Crystal record: CuZn5Ga4 (R-3m)

CuZn5Ga4 was built from AgZn5Ga4 (R-3m) by replacing Ag by Cu.

We optimised the atoms and lattice with plane-wave r2SCAN, keeping the symmetry. We then ran the hybrid HSE06 on the result. For comparison we relaxed it with PBEsol and the machine-learned potential SevenNet-l3i5.

Computing times, on virtual CPUs of a shared Intel Xeon server
Method | k-points | One run
r2SCAN | 12×12×12 | 3.4 min on 2 CPUs
PBEsol | 12×12×12 | 3.7 min on 1 CPU
HSE06 | 11×11×11 | 1.7 min on 16 CPUs
HSE12s | 11×11×11 | 91 s on 16 CPUs
SevenNet-l3i5 | n/a | under 1 s on 1 CPU
One run is the wall time to compute the 10-atom cell from scratch, at fixed geometry with those k-points, plus any analysis of its bands, orbitals and charges, which differs between methods.

The cell's proportions changed by 22% as it relaxed. A machine-learned potential finds that this structure, once disturbed, distorts and gains at least 15 meV per atom. HSE06 tends to make a metal's bands too wide and its moments too large, so a GGA is often nearer to measurement. The density of states is a broadened average over interpolated bands, and can be 20% or more from the value at the Fermi level itself. A review of the runs doubts the density of states from HSE06 and HSE12s, as the k-mesh, or the interpolation on it, may be too coarse.

The crystal is trigonal (R-3m). Its primitive cell in POSCAR format:
CuZn5Ga4
1.0
-2.7488 0 0
1.3744 -2.3806 0
1.3744 0.7935 23.2932
Zn Ga Cu
5 4 1
Direct
0 0.5 0.5
0.1942 0.0971 0.2913
0.8058 0.9029 0.7087
0.6094 0.3047 0.9141
0.3906 0.6953 0.0859
0.4028 0.2014 0.6043
0.5972 0.7986 0.3957
0.7917 0.3959 0.1876
0.2083 0.6041 0.8124
0 0 0

Formation energy (eV/atom): r2SCAN gives 0.072, PBEsol gives 0.027, SevenNet-l3i5 gives 0.019
Volume per atom (Å³): r2SCAN gives 15.24, PBEsol gives 15.09, SevenNet-l3i5 gives 16.45
Density of states at E_F (states/eV per atom): r2SCAN gives 0.25, HSE06 gives 0.34, PBEsol gives 0.26
Highest phonon at Γ (cm⁻¹): PBEsol gives 221, SevenNet-l3i5 gives 209

It has no band gap in r2SCAN. It has none in HSE06 or HSE12s either.

At 0 K, PBEsol finds almost no stiffness against one strain. In r2SCAN it is unstable against its elements.